Relaxed structures: Si

In pure Si, one Si atom in 36 (site 7 of 7) was replaced by B or As. All runs used one cell of 36 atoms, in which the atoms and the lattice relaxed.

Si (P2221), relaxed in r2SCAN:
{"group": "P222_1", "cell": {"a": 5.422, "b": 12.955, "c": 5.316}, "sites": [["Si", "2a", 0.2365, 0, 0], ["Si", "2c", 0, 0.113, 0.75], ["Si", "2c", 0, 0.312, 0.25], ["Si", "2d", 0.5, 0.0986, 0.25], ["Si", "2d", 0.5, 0.3254, 0.75], ["Si", "4e", 0.1555, 0.4152, 0.9188], ["Si", "4e", 0.2687, 0.2118, 0.4929]]}

B substituting for Si (site 7 of 7) in Si (P2221), 1 in 36, relaxed in r2SCAN:
36
Lattice="-5.3225 0.0006 -5.2164 5.3879 0.0009 -5.2831 -0.0004 -12.9575 0.0019" pbc="T T T"
Si 0.065 -1.449 -9.188
Si 0.191 -9.042 -9.053
Si -0.786 -5.4 -8.306
B 1.456 -10.229 -7.901
Si -1.164 -12.933 -7.845
Si 1.5 -2.774 -7.84
Si -0.778 -7.589 -7.45
Si 0.172 -11.341 -6.693
Si 2.594 -8.92 -6.716
Si 0.047 -4.062 -6.558
Si 2.72 -1.248 -6.586
Si -2.637 -8.721 -6.54
Si -2.61 -1.218 -6.518
Si 0.894 -7.6 -5.698
Si -4.518 -7.641 -5.589
Si 1.278 -12.923 -5.306
Si -1.409 -2.769 -5.283
Si 3.951 -2.761 -5.329
Si -4.027 -12.925 -5.168
Si -1.394 -10.236 -5.227
Si 3.974 -10.203 -5.234
Si -4.497 -5.417 -4.803
Si 0.877 -5.418 -4.823
Si 2.721 -11.671 -3.965
Si -0.006 -1.398 -3.962
Si 0.021 -8.901 -3.94
Si -2.647 -4.241 -3.92
Si 2.693 -4.191 -3.946
Si -2.798 -11.454 -3.788
Si -0.811 -5.443 -3.042
Si 1.462 -10.222 -2.669
Si -1.308 -12.906 -2.646
Si 1.45 -2.698 -2.591
Si -0.89 -7.642 -2.163
Si 0.01 -11.486 -1.306
Si 0.017 -4.051 -1.329

B substituting for Si (site 7 of 7) in Si (P2221), 1 in 36, relaxed in PBEsol:
36
Lattice="-5.3308 0.0014 -5.214 5.3638 0 -5.2475 0.0016 -12.9147 0.0017" pbc="T T T"
Si 0.041 -1.474 -9.155
Si 0.171 -9.024 -9.012
Si -0.804 -5.373 -8.281
B 1.443 -10.182 -7.874
Si -1.16 -12.886 -7.82
Si 1.488 -2.768 -7.808
Si -0.789 -7.554 -7.422
Si 0.162 -11.282 -6.683
Si 2.564 -8.903 -6.687
Si 2.698 -1.235 -6.557
Si -2.651 -8.683 -6.524
Si 0.03 -4.045 -6.531
Si -2.623 -1.201 -6.498
Si 0.87 -7.571 -5.681
Si -4.542 -7.619 -5.584
Si 1.241 -12.866 -5.291
Si -1.436 -2.764 -5.265
Si 3.918 -2.748 -5.296
Si -4.046 -12.875 -5.152
Si -1.414 -10.21 -5.226
Si 3.942 -10.148 -5.191
Si -4.509 -5.397 -4.803
Si 0.855 -5.399 -4.797
Si -0.023 -1.409 -3.951
Si 2.708 -11.668 -3.943
Si 0.005 -8.886 -3.928
Si -2.654 -4.246 -3.912
Si 2.675 -4.186 -3.92
Si -2.807 -11.425 -3.78
Si -0.815 -5.432 -3.031
Si 1.465 -10.185 -2.655
Si -1.302 -12.846 -2.649
Si 1.449 -2.674 -2.58
Si -0.892 -7.624 -2.147
Si 0.005 -11.449 -1.292
Si 0.014 -4.032 -1.329

As substituting for Si (site 7 of 7) in Si (P2221), 1 in 36, relaxed in r2SCAN:
36
Lattice="-5.4231 -0.0035 -5.3368 5.4221 0.0007 -5.3357 -0.0051 -12.9204 -0.0034" pbc="T T T"
Si -0.055 -8.86 -9.366
Si -0.001 -1.474 -9.341
Si -0.839 -5.358 -8.443
As 1.455 -10.199 -8.038
Si 1.457 -2.739 -7.968
Si -1.292 -0.02 -8.022
Si -0.843 -7.55 -7.567
Si -2.715 -8.714 -6.679
Si -0.001 -4.031 -6.671
Si -2.71 -1.27 -6.664
Si 2.711 -1.277 -6.675
Si -0.048 -11.515 -6.64
Si 2.744 -8.68 -6.604
Si -4.583 -7.55 -5.779
Si 0.827 -7.553 -5.766
Si -1.457 -2.736 -5.375
Si 3.967 -2.736 -5.38
Si -1.46 -10.165 -5.309
Si 3.96 -10.214 -5.295
Si -4.156 -0.01 -5.341
Si 1.294 -0.015 -5.331
Si -4.582 -5.359 -4.905
Si 0.844 -5.357 -4.902
Si -2.681 -11.687 -4.056
Si 2.696 -11.653 -3.999
Si -0.002 -8.89 -4.004
Si -2.711 -4.202 -4.005
Si 2.713 -4.196 -4.003
Si -0.007 -1.46 -4.005
Si -0.838 -5.356 -3.105
Si 1.452 -10.185 -2.704
Si -1.282 -0.005 -2.662
Si 1.458 -2.727 -2.633
Si -0.834 -7.548 -2.241
Si -0.005 -11.46 -1.34
Si 0.003 -4.029 -1.339

As substituting for Si (site 7 of 7) in Si (P2221), 1 in 36, relaxed in PBEsol:
36
Lattice="-5.4219 -0.0025 -5.3242 5.4208 0.0013 -5.3231 -0.0046 -12.8534 -0.0014" pbc="T T T"
Si -0.055 -8.824 -9.339
Si 0 -1.489 -9.319
Si -0.83 -5.325 -8.426
As 1.47 -10.144 -8.018
Si -1.272 -0.02 -8.005
Si 1.471 -2.727 -7.948
Si -0.835 -7.51 -7.544
Si -2.716 -8.653 -6.663
Si -0.001 -3.999 -6.654
Si 2.711 -1.251 -6.659
Si -0.047 -11.434 -6.624
Si 2.741 -8.626 -6.586
Si -2.708 -1.241 -6.644
Si -4.592 -7.513 -5.766
Si 0.818 -7.515 -5.754
Si -1.471 -2.723 -5.361
Si 3.953 -2.724 -5.368
Si 3.945 -10.163 -5.28
Si -1.472 -10.106 -5.298
Si -4.178 -0.008 -5.327
Si 1.274 -0.015 -5.319
Si -4.59 -5.327 -4.89
Si 0.836 -5.324 -4.885
Si -2.677 -11.644 -4.051
Si 2.693 -11.612 -3.986
Si 0 -8.853 -3.992
Si -2.71 -4.193 -3.995
Si 2.712 -4.184 -3.993
Si -0.007 -1.471 -3.995
Si -0.829 -5.325 -3.101
Si 1.467 -10.129 -2.696
Si -1.263 -0.002 -2.656
Si 1.473 -2.71 -2.625
Si -0.828 -7.513 -2.231
Si -0.005 -11.378 -1.337
Si 0.005 -3.997 -1.336
